Triclinic PbSi6C from first principles

PbSi6C was modelled from SnSi6C (Cm; itself made from Si by substitution) by replacing Sn by Pb.

How was it computed?
PBEsol: plane-wave DFT (VASP), gave the structure
PET-OMat-S: machine-learned potential, relaxed for itself

Computing times, on virtual CPUs of a shared server
Method | k-points | One run
PBEsol (VASP) | 10×6×5 | 4.4 min on 2 CPUs
r2SCAN+rVV10 (VASP) | 10×6×5 | 9.1 min on 2 CPUs
PET-OMat-S | n/a | under 1 s on 1 CPU
One run is the wall time to compute the 8-atom cell from scratch, at fixed geometry with those k-points, plus any analysis of its bands, orbitals and charges, which differs between methods.

The relaxed crystal lies within 0.1 Å of the higher symmetry Cm. In a test of crystals so near a higher symmetry, about one in twenty had stopped over 1 meV per atom short of its minimum. The density of states is a broadened average over interpolated bands, and can be 20% or more from the value at the Fermi level itself. The formation energy's elemental references include diamond-cubic C.

Where are the atoms?
The crystal is triclinic (P1). Its primitive cell in POSCAR format:
PbSi6C
1.0
-0.001 -3.6304 0.0021
6.142 1.8167 0.0225
-1.0937 -0.0033 6.6688
C Si Pb
1 6 1
Direct
0.9352 0.8735 0.3106
0.1923 0.3866 0.0895
0.0922 0.1876 0.3627
0.6768 0.3567 0.5404
0.6565 0.3143 0.8786
0.8726 0.737 0.5421
0.3829 0.7681 0.1986
0.4415 0.8762 0.8276

What does the calculation predict?
Method | Formation energy (eV/atom) | Volume per atom (Å³) | Bulk modulus (GPa) | Density of states at E_F (states/eV per atom)
PBEsol | 0.274 | 18.60 | n/a | 0.20
PET-OMat-S | 0.290 | 19.11 | 86 | n/a

It has no band gap in PBEsol. The tight-binding model GFN1-xTB has no result, as it failed a test of convergence.

What is known of its stability?
At 0 K, PET-OMat-S finds no imaginary vibration in a supercell of 64 atoms. In PBEsol it is unstable against its elements.